Relaxed structures: Ru2Al3

In Ru2Al3, one Ru atom in 10 was replaced by Na, Nb or Ta. All runs used one cell of 25 atoms, in which the atoms and the lattice relaxed.

Na substituting for Ru in Ru2Al3 (I4/mmm), 1 in 10, relaxed in r2SCAN:
{"group": "I4", "cell": {"a": 6.926, "c": 14.475}, "sites": [["Al", "2a", 0, 0, 0.0133], ["Al", "2a", 0, 0, 0.2016], ["Al", "2a", 0, 0, 0.3941], ["Al", "8c", 0.1031, 0.6988, 0.5066], ["Al", "8c", 0.1041, 0.6896, 0.897], ["Al", "8c", 0.1079, 0.6794, 0.6964], ["Na", "2a", 0, 0, 0.7918], ["Ru", "2a", 0, 0, 0.5929], ["Ru", "8c", 0.104, 0.699, 0.0952], ["Ru", "8c", 0.1043, 0.6981, 0.3064]]}

Na substituting for Ru in Ru2Al3 (I4/mmm), 1 in 10, relaxed in PBEsol:
{"group": "I4", "cell": {"a": 6.918, "c": 14.44}, "sites": [["Al", "2a", 0, 0, 0.0134], ["Al", "2a", 0, 0, 0.2015], ["Al", "2a", 0, 0, 0.3939], ["Al", "8c", 0.1029, 0.6987, 0.5067], ["Al", "8c", 0.104, 0.6904, 0.8968], ["Al", "8c", 0.1075, 0.6808, 0.6965], ["Na", "2a", 0, 0, 0.7924], ["Ru", "2a", 0, 0, 0.5929], ["Ru", "8c", 0.1038, 0.6982, 0.3061], ["Ru", "8c", 0.104, 0.6989, 0.0954]]}

Nb substituting for Ru in Ru2Al3 (I4/mmm), 1 in 10, relaxed in r2SCAN:
{"group": "I4", "cell": {"a": 6.926, "c": 14.446}, "sites": [["Al", "2a", 0, 0, 0.0078], ["Al", "2a", 0, 0, 0.2002], ["Al", "2a", 0, 0, 0.3896], ["Al", "8c", 0.1001, 0.7021, 0.5066], ["Al", "8c", 0.1016, 0.693, 0.8972], ["Al", "8c", 0.1119, 0.6695, 0.6977], ["Nb", "2a", 0, 0, 0.7833], ["Ru", "2a", 0, 0, 0.6096], ["Ru", "8c", 0.105, 0.6997, 0.093], ["Ru", "8c", 0.109, 0.6987, 0.3078]]}

Nb substituting for Ru in Ru2Al3 (I4/mmm), 1 in 10, relaxed in PBEsol:
{"group": "I4", "cell": {"a": 6.916, "c": 14.42}, "sites": [["Al", "2a", 0, 0, 0.0081], ["Al", "2a", 0, 0, 0.2001], ["Al", "2a", 0, 0, 0.3892], ["Al", "8c", 0.1, 0.7019, 0.5067], ["Al", "8c", 0.1014, 0.6937, 0.897], ["Al", "8c", 0.1114, 0.6705, 0.6979], ["Nb", "2a", 0, 0, 0.7833], ["Ru", "2a", 0, 0, 0.6098], ["Ru", "8c", 0.1051, 0.6996, 0.0932], ["Ru", "8c", 0.1089, 0.6987, 0.3076]]}

Ta substituting for Ru in Ru2Al3 (I4/mmm), 1 in 10, relaxed in r2SCAN:
{"group": "I4", "cell": {"a": 6.912, "c": 14.501}, "sites": [["Al", "2a", 0, 0, 0.007], ["Al", "2a", 0, 0, 0.1994], ["Al", "2a", 0, 0, 0.3882], ["Al", "8c", 0.1, 0.7039, 0.5072], ["Al", "8c", 0.1019, 0.6913, 0.8979], ["Al", "8c", 0.1118, 0.6699, 0.697], ["Ru", "2a", 0, 0, 0.6119], ["Ru", "8c", 0.1047, 0.6996, 0.0928], ["Ru", "8c", 0.1109, 0.6976, 0.3071], ["Ta", "2a", 0, 0, 0.7855]]}

Ta substituting for Ru in Ru2Al3 (I4/mmm), 1 in 10, relaxed in PBEsol:
{"group": "I4", "cell": {"a": 6.904, "c": 14.471}, "sites": [["Al", "2a", 0, 0, 0.0073], ["Al", "2a", 0, 0, 0.1993], ["Al", "2a", 0, 0, 0.3879], ["Al", "8c", 0.0999, 0.7035, 0.5072], ["Al", "8c", 0.1018, 0.6919, 0.8976], ["Al", "8c", 0.1114, 0.6707, 0.6973], ["Ru", "2a", 0, 0, 0.6119], ["Ru", "8c", 0.1049, 0.6995, 0.093], ["Ru", "8c", 0.1108, 0.6978, 0.3069], ["Ta", "2a", 0, 0, 0.7853]]}
